Computed properties of Hf4Ti2PdSb (Pm)

This crystal was built from Ti6PdSb (Pm-3) by replacing 66.7% of the Ti by Hf in an ordered pattern.

How was it computed?
r2SCAN: meta-GGA DFT (our DFT code), gave the structure
HSE06: hybrid DFT (our DFT code), relaxed for itself
PBEsol: plane-wave DFT (our DFT code), relaxed for itself

Computing times, on virtual CPUs of a shared AMD EPYC server
Method | k-points | One run
r2SCAN (our DFT code) | 7×7×7 | 2.3 min on 2 CPUs
PBEsol (our DFT code) | 7×7×7 | 2.1 min on 1 CPU
LAK (VASP) | 7×7×7 | not given
r2SCAN-L (VASP) | 7×7×7 | not given
HISS (our DFT code) | 6×6×6 | 2.3 min on 8 CPUs
HSE06 (our DFT code) | 6×6×6 | 2 min on 8 CPUs
One run is the wall time to compute the 8-atom cell from scratch, at fixed geometry with those k-points, plus any analysis of its bands, orbitals and charges, which differs between methods.

HSE06 tends to make a metal's bands too wide and its moments too large, so a GGA is often nearer to measurement. The density of states is a broadened average over interpolated bands, and can be 20% or more from the value at the Fermi level itself.

Where are the atoms?
The crystal is monoclinic (Pm). Its primitive cell in fractional coordinates:
a, b, c = 5.428, 5.36, 5.325 Å; α, β, γ = 89.8°, 90°, 90°
Hf 0.2441 0.9996 0.5061
Hf 0.7559 0.9996 0.5061
Hf 0.5 0.2379 0.0009
Hf 0 0.5057 0.2344
Ti 0.5 0.7497 0.9998
Ti 0 0.5039 0.7484
Pd 0 0.0001 0.0008
Sb 0.5 0.5035 0.5033

What does the calculation predict?
Formation energy (eV/atom): r2SCAN gives −0.312, HSE06 gives −0.304, PBEsol gives −0.332
Volume per atom (Å³): r2SCAN gives 19.37, HSE06 gives 19.48, PBEsol gives 18.82
Bulk modulus (GPa): r2SCAN gives 126, HSE06 gives 126, PBEsol gives 130
Density of states within 0.4 eV of E_F (states/eV per atom): r2SCAN gives 0.95, HSE06 gives 0.71, PBEsol gives 1.01
Shear modulus (GPa): r2SCAN gives 59, HSE06 gives 60, PBEsol gives 59
Debye temperature from elasticity (K): r2SCAN gives 285, HSE06 gives 287, PBEsol gives 283

It has no band gap in r2SCAN, and the states at the Fermi level are mainly Hf d and Ti d. It has none in HISS or HSE06 either.

What is known of its stability?
At 0 K, PBEsol finds no imaginary vibration at the zone centre. Its r2SCAN energy of mixing from Ti6PdSb and Hf6PdSb in the Pm-3 structure is +19 meV/atom.